Computed properties of VGe3S8 (Immm)

This crystal was derived from VO2 (P42/mnm) by replacing O by S, then replacing 75% of the V by Ge in an ordered pattern.

Method
The geometry is from r2SCAN (500 eV cutoff) under symmetry constraints. Values from the hybrid HSE06, PBEsol and the machine-learned potential MACE-MPA-0 follow a separate relaxation.

Computing times, on virtual CPUs of a shared AMD EPYC server
Method | k-points | One run
r2SCAN | 6×6×6 | 97 s on 1 CPU
PBEsol | 6×6×6 | 61 s on 1 CPU
r2SCAN+D3(BJ) | 6×6×6 | 51 s on 1 CPU
HSE06 | 6×6×6 | 72 s on 8 CPUs
MACE-MPA-0 | n/a | under 1 s on 1 CPU
PBEsol+DMFT (w2dynamics) | 6×6×6 | not given
One run is the wall time to compute the 12-atom cell from scratch, at fixed geometry with those k-points, plus any analysis of its bands, orbitals and charges, which differs between methods. DMFT's k-points and times are for primitive cells, which can have fewer atoms, and one run covers its bands and all the iterations of its loop.

A machine-learned potential finds that this structure, once disturbed, distorts and gains at least 120 meV per atom. The properties listed below are for a state without spin. A further run found that under PBEsol a magnetic state lies lower, so the missing moment comes from the set-up and isn't that functional's prediction. Bulk VGe3S8 was computed without spin, since parallel spins gain little or nothing in it. At its relaxed geometry under PBEsol, an antiparallel start keeps its moments and ends about 25 meV per magnetic atom lower, so the moment, gap and stability given are not the ground state's. The formation energy's elemental references include the S8 molecule. HSE06 tends to make a metal's bands too wide and its moments too large, so a GGA is often nearer to measurement. The density of states is a broadened average over interpolated bands, and can be 20% or more from the value at the Fermi level itself.

Structure
The crystal is orthorhombic (Immm). Its primitive cell in extended XYZ format, in Å:
12
Lattice="0 0 7.017 5.7501 -0.007 3.5085 -0.007 5.7501 3.5085" pbc="T T T"
S 1.791 1.791 7.102
S 1.791 1.791 3.423
S 3.952 3.952 7.102
S 3.952 3.952 10.44
S 1.1 4.643 8.771
S 1.095 4.648 5.263
S 4.643 1.1 8.771
S 4.648 1.095 5.263
Ge 0 0 7.004
Ge 0 0 3.522
Ge 2.872 2.872 5.263
V 2.872 2.872 8.771

Properties
Property | r2SCAN | HSE06 | PBEsol | MACE-MPA-0
Formation energy (eV/atom) | −0.279 | −0.196 | −0.275 | −0.177
Volume per atom (Å³) | 19.33 | 19.23 | 18.87 | 19.66
Density of states within 0.4 eV of E_F (states/eV per atom) | 0.30 | 0.18 | 0.37 | n/a

It has no band gap in r2SCAN, and the states at the Fermi level are mainly S p and V d. It has none in HSE06 either. Dynamical mean-field theory (PBEsol+DMFT in w2dynamics; U = 4.9 eV and J = 0.64 eV on V d; a static U of 3 eV on S p) describes the paramagnet at 600 K. Such results depend on U and J, and some true Mott insulators stay metals. The paramagnet is a metal whose quasiparticles are damped, so its mass enhancement is rough. It has a mass enhancement of 1.7 and no large unscreened d moment.

Stability
At 0 K, r2SCAN finds it unstable, with imaginary vibration at the zone centre (down to 128i cm⁻¹).